Relaxed structures: W4Se5Te3

In W4Se5Te3, one W atom in 8 (site 1 of 4) was replaced by V, Nb or Ta. All runs used one cell of 24 atoms, in which the atoms and the lattice relaxed.

V substituting for W (site 1 of 4) in W4Se5Te3 (Cm), 1 in 8, relaxed in rVV10:
24
Lattice="-5.9728 3.4512 -0.0038 5.9727 3.451 0.0047 2.9701 -1.7273 -13.4928" pbc="T T T"
Te 1.963 0.001 -11.981
Te 1.964 3.451 -11.978
Te -1.01 1.725 -11.922
Te 4.963 1.726 -11.918
W 3.922 0 -10.052
W 1.011 1.725 -10.051
W 3.922 3.451 -10.05
W 6.984 1.726 -10.048
Se 1.965 -0.001 -8.393
Se 1.965 3.452 -8.392
Te -1.016 1.725 -8.181
Te 4.959 1.725 -8.179
Se 1.007 1.724 -5.049
Se 4 3.423 -5.012
Se -1.973 3.476 -5.017
Se 0.975 5.175 -5.021
W -0.991 1.724 -3.401
W -3.977 3.446 -3.4
W 1.995 3.452 -3.396
V -0.989 5.175 -3.402
Se 4.001 3.423 -1.771
Se -1.972 3.475 -1.775
Se 0.969 5.175 -1.769
Se 1 1.723 -1.745

Nb substituting for W (site 1 of 4) in W4Se5Te3 (Cm), 1 in 8, relaxed in rVV10:
24
Lattice="-6.0003 3.4668 -0.0004 6.0002 3.4666 -0.0007 2.9954 -1.7308 -13.5238" pbc="T T T"
Te 1.99 0.003 -11.998
Te 1.989 3.47 -12
Te -0.998 1.737 -11.935
Te 5.001 1.736 -11.936
W 3.956 0.003 -10.074
W 1.037 1.737 -10.075
W 7.035 1.737 -10.075
W 3.956 3.47 -10.076
Se 1.992 0.003 -8.421
Se 1.993 3.471 -8.422
Te -0.999 1.737 -8.211
Te 5.001 1.737 -8.21
Se -2.019 3.442 -5.068
Se 3.981 3.489 -5.068
Se 1.031 5.199 -5.074
Se 1.003 1.732 -5.044
W -1.013 1.733 -3.409
W -3.996 3.454 -3.406
W 2.004 3.477 -3.406
Nb -0.999 5.199 -3.409
Se 0.999 1.732 -1.766
Se -2.015 3.441 -1.739
Se 3.985 3.491 -1.74
Se 1.028 5.199 -1.736

Ta substituting for W (site 1 of 4) in W4Se5Te3 (Cm), 1 in 8, relaxed in rVV10:
24
Lattice="-5.9975 3.4653 0.0007 5.9973 3.465 -0.0002 2.9947 -1.7335 -13.5362" pbc="T T T"
Te 1.989 0 -12.008
Te 1.989 3.465 -12.008
Te -0.997 1.733 -11.944
Te 5 1.732 -11.946
W 3.955 0 -10.084
W 1.036 1.733 -10.083
W 7.032 1.732 -10.085
W 3.955 3.465 -10.085
Se 1.992 -0.001 -8.43
Se 1.992 3.466 -8.429
Te -0.998 1.732 -8.218
Te 4.999 1.732 -8.218
Se 1.003 1.732 -5.053
Se -2.015 3.446 -5.069
Se 3.982 3.483 -5.069
Se 1.025 5.197 -5.074
W -1.005 1.732 -3.411
W -3.998 3.459 -3.407
W 1.999 3.469 -3.408
Ta -0.999 5.197 -3.41
Se 0.999 1.731 -1.763
Se -2.011 3.444 -1.743
Se 3.987 3.484 -1.744
Se 1.022 5.197 -1.74
